Relaxed structures: Ti

Superlattices of Ti and Nb were built with (0001) interfaces. Each has n planes of Ti and then n of Nb, and n was varied. Each stands free: its atoms and lattice relaxed, so the two kinds of layer share one in-plane lattice. The two pure crystals are given unstrained, in the same structure.

Ti (P63/mmc), relaxed in MS-B86bl (VASP):
{"group": "P6_3/mmc", "cell": {"a": 2.94, "c": 4.652}, "sites": [["Ti", "2c", "1/3", "2/3", 0.25]]}

Ti (P63/mmc), relaxed in r2SCAN+rVV10 (VASP):
{"group": "P6_3/mmc", "cell": {"a": 2.928, "c": 4.622}, "sites": [["Ti", "2c", "1/3", "2/3", 0.25]]}

TiNb (P-6m2), 1 + 1 superlattice, unstable to distortion according to a learned potential, relaxed in r2SCAN (VASP):
{"group": "P-6m2", "cell": {"a": 2.913, "c": 4.863}, "sites": [["Nb", "1a", 0, 0, 0], ["Ti", "1d", "1/3", "2/3", 0.5]]}

TiNb (P-6m2), 1 + 1 superlattice, unstable to distortion according to a learned potential, relaxed in PBEsol (VASP):
{"group": "P-6m2", "cell": {"a": 2.872, "c": 4.832}, "sites": [["Nb", "1a", 0, 0, 0], ["Ti", "1d", "1/3", "2/3", 0.5]]}

TiNb (P-6m2), 1 + 1 superlattice, unstable to distortion according to a learned potential, relaxed in LDA (ABINIT):
{"group": "P-6m2", "cell": {"a": 2.842, "c": 4.821}, "sites": [["Nb", "1a", 0, 0, 0], ["Ti", "1d", "1/3", "2/3", 0.5]]}

TiNb (P-6m2), 1 + 1 superlattice, unstable to distortion according to a learned potential, relaxed in MS-B86bl (VASP):
{"group": "P-6m2", "cell": {"a": 2.904, "c": 4.882}, "sites": [["Nb", "1a", 0, 0, 0], ["Ti", "1d", "1/3", "2/3", 0.5]]}

TiNb (P-6m2), 1 + 1 superlattice, unstable to distortion according to a learned potential, relaxed in r2SCAN+rVV10 (VASP):
{"group": "P-6m2", "cell": {"a": 2.906, "c": 4.849}, "sites": [["Nb", "1a", 0, 0, 0], ["Ti", "1d", "1/3", "2/3", 0.5]]}

TiNb (P-3m1), 2 + 2 superlattice, unstable to distortion according to a learned potential, relaxed in r2SCAN (VASP):
{"group": "P-3m1", "cell": {"a": 2.9, "c": 9.826}, "sites": [["Nb", "2d", "1/3", "2/3", 0.8688], ["Ti", "2d", "1/3", "2/3", 0.3835]]}

TiNb (P-3m1), 2 + 2 superlattice, unstable to distortion according to a learned potential, relaxed in PBEsol (VASP):
{"group": "P-3m1", "cell": {"a": 2.864, "c": 9.732}, "sites": [["Nb", "2d", "1/3", "2/3", 0.8688], ["Ti", "2d", "1/3", "2/3", 0.3832]]}

TiNb (P-3m1), 2 + 2 superlattice, unstable to distortion according to a learned potential, relaxed in MS-B86bl (VASP):
{"group": "P-3m1", "cell": {"a": 2.898, "c": 9.825}, "sites": [["Nb", "2d", "1/3", "2/3", 0.8696], ["Ti", "2d", "1/3", "2/3", 0.3822]]}

TiNb (P-3m1), 2 + 2 superlattice, unstable to distortion according to a learned potential, relaxed in r2SCAN+rVV10 (VASP):
{"group": "P-3m1", "cell": {"a": 2.893, "c": 9.796}, "sites": [["Nb", "2d", "1/3", "2/3", 0.8688], ["Ti", "2d", "1/3", "2/3", 0.3834]]}

TiNb (P-6m2), 3 + 3 superlattice, unstable to distortion according to a learned potential, relaxed in r2SCAN (VASP):
{"group": "P-6m2", "cell": {"a": 2.902, "c": 14.717}, "sites": [["Nb", "1c", "1/3", "2/3", 0], ["Nb", "2g", 0, 0, 0.1746], ["Ti", "1b", 0, 0, 0.5], ["Ti", "2h", "1/3", "2/3", 0.3417]]}

TiNb (P-6m2), 3 + 3 superlattice, unstable to distortion according to a learned potential, relaxed in PBEsol (VASP):
{"group": "P-6m2", "cell": {"a": 2.865, "c": 14.586}, "sites": [["Nb", "1c", "1/3", "2/3", 0], ["Nb", "2g", 0, 0, 0.1748], ["Ti", "1b", 0, 0, 0.5], ["Ti", "2h", "1/3", "2/3", 0.3422]]}

TiNb (P-6m2), 3 + 3 superlattice, unstable to distortion according to a learned potential, relaxed in MS-B86bl (VASP):
{"group": "P-6m2", "cell": {"a": 2.898, "c": 14.728}, "sites": [["Nb", "1c", "1/3", "2/3", 0], ["Nb", "2g", 0, 0, 0.174], ["Ti", "1b", 0, 0, 0.5], ["Ti", "2h", "1/3", "2/3", 0.3413]]}

TiNb (P-6m2), 3 + 3 superlattice, unstable to distortion according to a learned potential, relaxed in r2SCAN+rVV10 (VASP):
{"group": "P-6m2", "cell": {"a": 2.895, "c": 14.671}, "sites": [["Nb", "1c", "1/3", "2/3", 0], ["Nb", "2g", 0, 0, 0.1747], ["Ti", "1b", 0, 0, 0.5], ["Ti", "2h", "1/3", "2/3", 0.3418]]}

TiNb (P-3m1), 4 + 4 superlattice, unstable to distortion according to a learned potential, relaxed in r2SCAN (VASP):
{"group": "P-3m1", "cell": {"a": 2.899, "c": 19.65}, "sites": [["Nb", "2d", "1/3", "2/3", 0.0657], ["Nb", "2d", "1/3", "2/3", 0.8033], ["Ti", "2d", "1/3", "2/3", 0.3219], ["Ti", "2d", "1/3", "2/3", 0.5611]]}

TiNb (P-3m1), 4 + 4 superlattice, unstable to distortion according to a learned potential, relaxed in PBEsol (VASP):
{"group": "P-3m1", "cell": {"a": 2.864, "c": 19.448}, "sites": [["Nb", "2d", "1/3", "2/3", 0.0657], ["Nb", "2d", "1/3", "2/3", 0.803], ["Ti", "2d", "1/3", "2/3", 0.3223], ["Ti", "2d", "1/3", "2/3", 0.5605]]}

TiNb (P-3m1), 4 + 4 superlattice, unstable to distortion according to a learned potential, relaxed in MS-B86bl (VASP):
{"group": "P-3m1", "cell": {"a": 2.897, "c": 19.656}, "sites": [["Nb", "2d", "1/3", "2/3", 0.0653], ["Nb", "2d", "1/3", "2/3", 0.8044], ["Ti", "2d", "1/3", "2/3", 0.3206], ["Ti", "2d", "1/3", "2/3", 0.5612]]}

Nb (P63/mmc), unstable to distortion according to a learned potential, relaxed in MS-B86bl (VASP):
{"group": "P6_3/mmc", "cell": {"a": 2.853, "c": 5.211}, "sites": [["Nb", "2c", "1/3", "2/3", 0.25]]}

Nb (P63/mmc), unstable to distortion according to a learned potential, relaxed in r2SCAN+rVV10 (VASP):
{"group": "P6_3/mmc", "cell": {"a": 2.853, "c": 5.211}, "sites": [["Nb", "2c", "1/3", "2/3", 0.25]]}
